Relaxed structures: SnGe6Si

In SnGe6Si, every Si atom was replaced by C or Pb. Each began in the structure of SnGe6Si, and the atoms and the lattice relaxed within its symmetry.

SnGe6Si (R3m), relaxed in LDA (VASP):
{"group": "R3m", "cell": {"a": 4.062, "c": 39.754}, "sites": [["Ge", "3a", 0, 0, 0.0655], ["Ge", "3a", 0, 0, 0.2485], ["Ge", "3a", 0, 0, 0.5003], ["Ge", "3a", 0, 0, 0.5619], ["Ge", "3a", 0, 0, 0.7521], ["Ge", "3a", 0, 0, 0.8138], ["Si", "3a", 0, 0, 0.3087], ["Sn", "3a", 0, 0, 0.9993]]}

SnGe6Si (R3m), relaxed in GAM (VASP):
{"group": "R3m", "cell": {"a": 4.185, "c": 40.978}, "sites": [["Ge", "3a", 0, 0, 0.1863], ["Ge", "3a", 0, 0, 0.2483], ["Ge", "3a", 0, 0, 0.4374], ["Ge", "3a", 0, 0, 0.4993], ["Ge", "3a", 0, 0, 0.7504], ["Ge", "3a", 0, 0, 0.9353], ["Si", "3a", 0, 0, 0.6911], ["Sn", "3a", 0, 0, 0.002]]}

SnGe6Si (R3m), relaxed in HSE06 (our DFT code):
{"group": "R3m", "cell": {"a": 4.081, "c": 39.985}, "sites": [["Ge", "3a", 0, 0, 0.0653], ["Ge", "3a", 0, 0, 0.2487], ["Ge", "3a", 0, 0, 0.5004], ["Ge", "3a", 0, 0, 0.562], ["Ge", "3a", 0, 0, 0.752], ["Ge", "3a", 0, 0, 0.8137], ["Si", "3a", 0, 0, 0.3088], ["Sn", "3a", 0, 0, 0.999]]}

SnGe6C (R3m), relaxed in r2SCAN (our DFT code):
{"group": "R3m", "cell": {"a": 3.901, "c": 38.445}, "sites": [["C", "3a", 0, 0, 0.692], ["Ge", "3a", 0, 0, 0.1862], ["Ge", "3a", 0, 0, 0.2499], ["Ge", "3a", 0, 0, 0.4336], ["Ge", "3a", 0, 0, 0.4971], ["Ge", "3a", 0, 0, 0.744], ["Ge", "3a", 0, 0, 0.9391], ["Sn", "3a", 0, 0, 0.0081]]}

SnGe6C (R3m), relaxed in PBEsol (our DFT code):
{"group": "R3m", "cell": {"a": 3.896, "c": 38.444}, "sites": [["C", "3a", 0, 0, 0.3082], ["Ge", "3a", 0, 0, 0.0606], ["Ge", "3a", 0, 0, 0.2563], ["Ge", "3a", 0, 0, 0.503], ["Ge", "3a", 0, 0, 0.5665], ["Ge", "3a", 0, 0, 0.75], ["Ge", "3a", 0, 0, 0.8137], ["Sn", "3a", 0, 0, 0.9917]]}

SnGe6C (R3m), relaxed in GAM (VASP):
{"group": "R3m", "cell": {"a": 4.013, "c": 39.506}, "sites": [["C", "3a", 0, 0, 0.3074], ["Ge", "3a", 0, 0, 0.0609], ["Ge", "3a", 0, 0, 0.2563], ["Ge", "3a", 0, 0, 0.503], ["Ge", "3a", 0, 0, 0.5667], ["Ge", "3a", 0, 0, 0.75], ["Ge", "3a", 0, 0, 0.814], ["Sn", "3a", 0, 0, 0.9916]]}

SnGe6C (R3m), relaxed in HSE06 (our DFT code):
{"group": "R3m", "cell": {"a": 3.901, "c": 38.469}, "sites": [["C", "3a", 0, 0, 0.6918], ["Ge", "3a", 0, 0, 0.1863], ["Ge", "3a", 0, 0, 0.25], ["Ge", "3a", 0, 0, 0.4335], ["Ge", "3a", 0, 0, 0.4971], ["Ge", "3a", 0, 0, 0.7438], ["Ge", "3a", 0, 0, 0.9393], ["Sn", "3a", 0, 0, 0.0082]]}

SnGe6C (R3m), relaxed in LDA (CP2K):
{"group": "R3m", "cell": {"a": 3.838, "c": 37.851}, "sites": [["C", "3a", 0, 0, 0.6919], ["Ge", "3a", 0, 0, 0.1863], ["Ge", "3a", 0, 0, 0.25], ["Ge", "3a", 0, 0, 0.4336], ["Ge", "3a", 0, 0, 0.4971], ["Ge", "3a", 0, 0, 0.744], ["Ge", "3a", 0, 0, 0.9392], ["Sn", "3a", 0, 0, 0.0079]]}

SnGe6Pb (R3m), unstable to distortion according to a learned potential, relaxed in PBEsol (our DFT code):
{"group": "R3m", "cell": {"a": 4.137, "c": 42.533}, "sites": [["Ge", "3a", 0, 0, 0.0704], ["Ge", "3a", 0, 0, 0.2414], ["Ge", "3a", 0, 0, 0.4984], ["Ge", "3a", 0, 0, 0.5567], ["Ge", "3a", 0, 0, 0.7552], ["Ge", "3a", 0, 0, 0.8135], ["Pb", "3a", 0, 0, 0.306], ["Sn", "3a", 0, 0, 0.0083]]}

SnGe6Pb (R3m), unstable to distortion according to a learned potential, relaxed in LDA (VASP):
{"group": "R3m", "cell": {"a": 4.125, "c": 42.228}, "sites": [["Ge", "3a", 0, 0, 0.0702], ["Ge", "3a", 0, 0, 0.2417], ["Ge", "3a", 0, 0, 0.4985], ["Ge", "3a", 0, 0, 0.5569], ["Ge", "3a", 0, 0, 0.755], ["Ge", "3a", 0, 0, 0.8135], ["Pb", "3a", 0, 0, 0.3062], ["Sn", "3a", 0, 0, 0.008]]}

SnGe6Pb (R3m), unstable to distortion according to a learned potential, relaxed in GAM (VASP):
{"group": "R3m", "cell": {"a": 4.313, "c": 43.985}, "sites": [["Ge", "3a", 0, 0, 0.1866], ["Ge", "3a", 0, 0, 0.2448], ["Ge", "3a", 0, 0, 0.4433], ["Ge", "3a", 0, 0, 0.5016], ["Ge", "3a", 0, 0, 0.7585], ["Ge", "3a", 0, 0, 0.9298], ["Pb", "3a", 0, 0, 0.6933], ["Sn", "3a", 0, 0, 0.9921]]}

SnGe6Pb (R3m), unstable to distortion according to a learned potential, relaxed in HSE06 (our DFT code):
{"group": "R3m", "cell": {"a": 4.171, "c": 42.203}, "sites": [["Ge", "3a", 0, 0, 0.07], ["Ge", "3a", 0, 0, 0.242], ["Ge", "3a", 0, 0, 0.4985], ["Ge", "3a", 0, 0, 0.5573], ["Ge", "3a", 0, 0, 0.7548], ["Ge", "3a", 0, 0, 0.8136], ["Pb", "3a", 0, 0, 0.3066], ["Sn", "3a", 0, 0, 0.0072]]}
